Relaxed structures: CdMg4S4Se

Biaxial strain was applied to CdMg4S4Se in the (110) plane. Positive strain is tensile. Indices refer to the conventional cell of the ordered crystal (I-4m2). The atoms and the rest of the lattice relaxed, so that the only stress is the imposed one.

CdMg4S4Se (I-4m2), relaxed in optB86b-vdW (VASP):
{"group": "I-4m2", "cell": {"a": 4.084, "c": 28.693}, "sites": [["Cd", "2b", 0, 0, 0.5], ["Mg", "4e", 0, 0, 0.1002], ["Mg", "4e", 0, 0, 0.3036], ["S", "4f", 0, 0.5, 0.053], ["S", "4f", 0, 0.5, 0.6482], ["Se", "2c", 0, 0.5, 0.25]]}

CdMg4S4Se (I-4m2), relaxed in r2SCAN+D4 (our DFT code):
{"group": "I-4m2", "cell": {"a": 4.066, "c": 28.608}, "sites": [["Cd", "2b", 0, 0, 0.5], ["Mg", "4e", 0, 0, 0.1002], ["Mg", "4e", 0, 0, 0.3035], ["S", "4f", 0, 0.5, 0.0528], ["S", "4f", 0, 0.5, 0.6482], ["Se", "2c", 0, 0.5, 0.25]]}

CdMg4S4Se (I-4m2), relaxed in PBEsol+D3 (SIESTA):
{"group": "I-4m2", "cell": {"a": 4.066, "c": 28.442}, "sites": [["Cd", "2b", 0, 0, 0.5], ["Mg", "4e", 0, 0, 0.0994], ["Mg", "4e", 0, 0, 0.3038], ["S", "4f", 0, 0.5, 0.0519], ["S", "4f", 0, 0.5, 0.6476], ["Se", "2c", 0, 0.5, 0.25]]}

CdMg4S4Se (I-4m2), -1.5% biaxial strain in the (110) plane, relaxed in r2SCAN (our DFT code):
{"group": "F222", "cell": {"a": 5.683, "b": 5.886, "c": 28.28}, "sites": [["Cd", "4b", 0, 0, 0.5], ["Mg", "8g", 0, 0, 0.1003], ["Mg", "8g", 0, 0, 0.3036], ["S", "8h", 0.25, 0.25, 0.1482], ["S", "8h", 0.25, 0.25, 0.5529], ["Se", "4d", 0.25, 0.25, 0.75]]}

CdMg4S4Se (I-4m2), -1.5% biaxial strain in the (110) plane, relaxed in PBEsol (our DFT code):
{"group": "F222", "cell": {"a": 5.669, "b": 5.875, "c": 28.139}, "sites": [["Cd", "4b", 0, 0, 0.5], ["Mg", "8g", 0, 0, 0.0997], ["Mg", "8g", 0, 0, 0.3039], ["S", "8h", 0.25, 0.25, 0.1478], ["S", "8h", 0.25, 0.25, 0.5521], ["Se", "4d", 0.25, 0.25, 0.75]]}

CdMg4S4Se (I-4m2), -1.5% biaxial strain in the (110) plane, relaxed in optB86b-vdW (VASP):
{"group": "F222", "cell": {"a": 5.689, "b": 5.895, "c": 28.264}, "sites": [["Cd", "4b", 0, 0, 0.5], ["Mg", "8g", 0, 0, 0.1003], ["Mg", "8g", 0, 0, 0.3037], ["S", "8h", 0.25, 0.25, 0.1481], ["S", "8h", 0.25, 0.25, 0.5531], ["Se", "4d", 0.25, 0.25, 0.75]]}

CdMg4S4Se (I-4m2), -1.5% biaxial strain in the (110) plane, relaxed in PBEsol+D3 (SIESTA):
{"group": "F222", "cell": {"a": 5.663, "b": 5.872, "c": 28.026}, "sites": [["Cd", "4b", 0, 0, 0.5], ["Mg", "8g", 0, 0, 0.0994], ["Mg", "8g", 0, 0, 0.3039], ["S", "8h", 0.25, 0.25, 0.1476], ["S", "8h", 0.25, 0.25, 0.552], ["Se", "4d", 0.25, 0.25, 0.75]]}

CdMg4S4Se (I-4m2), -3% biaxial strain in the (110) plane, relaxed in r2SCAN (our DFT code):
{"group": "F222", "cell": {"a": 5.597, "b": 5.997, "c": 27.849}, "sites": [["Cd", "4b", 0, 0, 0.5], ["Mg", "8g", 0, 0, 0.1003], ["Mg", "8g", 0, 0, 0.3037], ["S", "8h", 0.25, 0.25, 0.1482], ["S", "8h", 0.25, 0.25, 0.553], ["Se", "4d", 0.25, 0.25, 0.75]]}

CdMg4S4Se (I-4m2), -3% biaxial strain in the (110) plane, relaxed in PBEsol (our DFT code):
{"group": "F222", "cell": {"a": 5.583, "b": 5.989, "c": 27.711}, "sites": [["Cd", "4b", 0, 0, 0.5], ["Mg", "8g", 0, 0, 0.0997], ["Mg", "8g", 0, 0, 0.304], ["S", "8h", 0.25, 0.25, 0.1477], ["S", "8h", 0.25, 0.25, 0.5522], ["Se", "4d", 0.25, 0.25, 0.75]]}

CdMg4S4Se (I-4m2), -3% biaxial strain in the (110) plane, relaxed in optB86b-vdW (VASP):
{"group": "F222", "cell": {"a": 5.602, "b": 6.009, "c": 27.833}, "sites": [["Cd", "4b", 0, 0, 0.5], ["Mg", "8g", 0, 0, 0.1003], ["Mg", "8g", 0, 0, 0.3038], ["S", "8h", 0.25, 0.25, 0.1481], ["S", "8h", 0.25, 0.25, 0.5532], ["Se", "4d", 0.25, 0.25, 0.75]]}

CdMg4S4Se (I-4m2), -3% biaxial strain in the (110) plane, relaxed in PBEsol+D3 (SIESTA):
{"group": "F222", "cell": {"a": 5.577, "b": 5.988, "c": 27.599}, "sites": [["Cd", "4b", 0, 0, 0.5], ["Mg", "8g", 0, 0, 0.0995], ["Mg", "8g", 0, 0, 0.304], ["S", "8h", 0.25, 0.25, 0.1475], ["S", "8h", 0.25, 0.25, 0.5521], ["Se", "4d", 0.25, 0.25, 0.75]]}

CdMg4S4Se (I-4m2), -4.5% biaxial strain in the (110) plane, relaxed in r2SCAN (our DFT code):
{"group": "F222", "cell": {"a": 5.51, "b": 6.102, "c": 27.419}, "sites": [["Cd", "4b", 0, 0, 0.5], ["Mg", "8g", 0, 0, 0.1003], ["Mg", "8g", 0, 0, 0.3037], ["S", "8h", 0.25, 0.25, 0.1481], ["S", "8h", 0.25, 0.25, 0.5531], ["Se", "4d", 0.25, 0.25, 0.75]]}

CdMg4S4Se (I-4m2), -4.5% biaxial strain in the (110) plane, relaxed in PBEsol (our DFT code):
{"group": "F222", "cell": {"a": 5.496, "b": 6.096, "c": 27.282}, "sites": [["Cd", "4b", 0, 0, 0.5], ["Mg", "8g", 0, 0, 0.0997], ["Mg", "8g", 0, 0, 0.3041], ["S", "8h", 0.25, 0.25, 0.1477], ["S", "8h", 0.25, 0.25, 0.5523], ["Se", "4d", 0.25, 0.25, 0.75]]}

CdMg4S4Se (I-4m2), -4.5% biaxial strain in the (110) plane, relaxed in optB86b-vdW (VASP):
{"group": "F222", "cell": {"a": 5.516, "b": 6.116, "c": 27.403}, "sites": [["Cd", "4b", 0, 0, 0.5], ["Mg", "8g", 0, 0, 0.1003], ["Mg", "8g", 0, 0, 0.3039], ["S", "8h", 0.25, 0.25, 0.148], ["S", "8h", 0.25, 0.25, 0.5533], ["Se", "4d", 0.25, 0.25, 0.75]]}

CdMg4S4Se (I-4m2), -4.5% biaxial strain in the (110) plane, relaxed in r2SCAN+D4 (our DFT code):
{"group": "F222", "cell": {"a": 5.492, "b": 6.086, "c": 27.32}, "sites": [["Cd", "4b", 0, 0, 0.5], ["Mg", "8g", 0, 0, 0.1003], ["Mg", "8g", 0, 0, 0.3038], ["S", "8h", 0.25, 0.25, 0.1481], ["S", "8h", 0.25, 0.25, 0.5531], ["Se", "4d", 0.25, 0.25, 0.75]]}

CdMg4S4Se (I-4m2), -4.5% biaxial strain in the (110) plane, relaxed in PBEsol+D3 (SIESTA):
{"group": "F222", "cell": {"a": 5.491, "b": 6.098, "c": 27.172}, "sites": [["Cd", "4b", 0, 0, 0.5], ["Mg", "8g", 0, 0, 0.0995], ["Mg", "8g", 0, 0, 0.3041], ["S", "8h", 0.25, 0.25, 0.1475], ["S", "8h", 0.25, 0.25, 0.5522], ["Se", "4d", 0.25, 0.25, 0.75]]}

CdMg4S4Se (I-4m2), -4.5% biaxial strain in the (110) plane, other dimensions held, relaxed in r2SCAN (our DFT code):
{"group": "F222", "cell": {"a": 5.51, "b": 5.77, "c": 27.419}, "sites": [["Cd", "4b", 0, 0, 0.5], ["Mg", "8g", 0, 0, 0.1006], ["Mg", "8g", 0, 0, 0.3036], ["S", "8h", 0.25, 0.25, 0.1484], ["S", "8h", 0.25, 0.25, 0.5533], ["Se", "4d", 0.25, 0.25, 0.75]]}

CdMg4S4Se (I-4m2), -4.5% biaxial strain in the (110) plane, other dimensions held, relaxed in PBEsol (our DFT code):
{"group": "F222", "cell": {"a": 5.496, "b": 5.755, "c": 27.282}, "sites": [["Cd", "4b", 0, 0, 0.5], ["Mg", "8g", 0, 0, 0.1001], ["Mg", "8g", 0, 0, 0.3039], ["S", "8h", 0.25, 0.25, 0.148], ["S", "8h", 0.25, 0.25, 0.5527], ["Se", "4d", 0.25, 0.25, 0.75]]}

CdMg4S4Se (I-4m2), -4.5% biaxial strain in the (110) plane, other dimensions held, relaxed in optB86b-vdW (VASP):
{"group": "F222", "cell": {"a": 5.516, "b": 5.776, "c": 27.403}, "sites": [["Cd", "4b", 0, 0, 0.5], ["Mg", "8g", 0, 0, 0.1006], ["Mg", "8g", 0, 0, 0.3037], ["S", "8h", 0.25, 0.25, 0.1483], ["S", "8h", 0.25, 0.25, 0.5535], ["Se", "4d", 0.25, 0.25, 0.75]]}

CdMg4S4Se (I-4m2), -4.5% biaxial strain in the (110) plane, other dimensions held, relaxed in PBEsol+D3 (SIESTA):
{"group": "F222", "cell": {"a": 5.491, "b": 5.749, "c": 27.172}, "sites": [["Cd", "4b", 0, 0, 0.5], ["Mg", "8g", 0, 0, 0.0998], ["Mg", "8g", 0, 0, 0.3039], ["S", "8h", 0.25, 0.25, 0.1477], ["S", "8h", 0.25, 0.25, 0.5526], ["Se", "4d", 0.25, 0.25, 0.75]]}
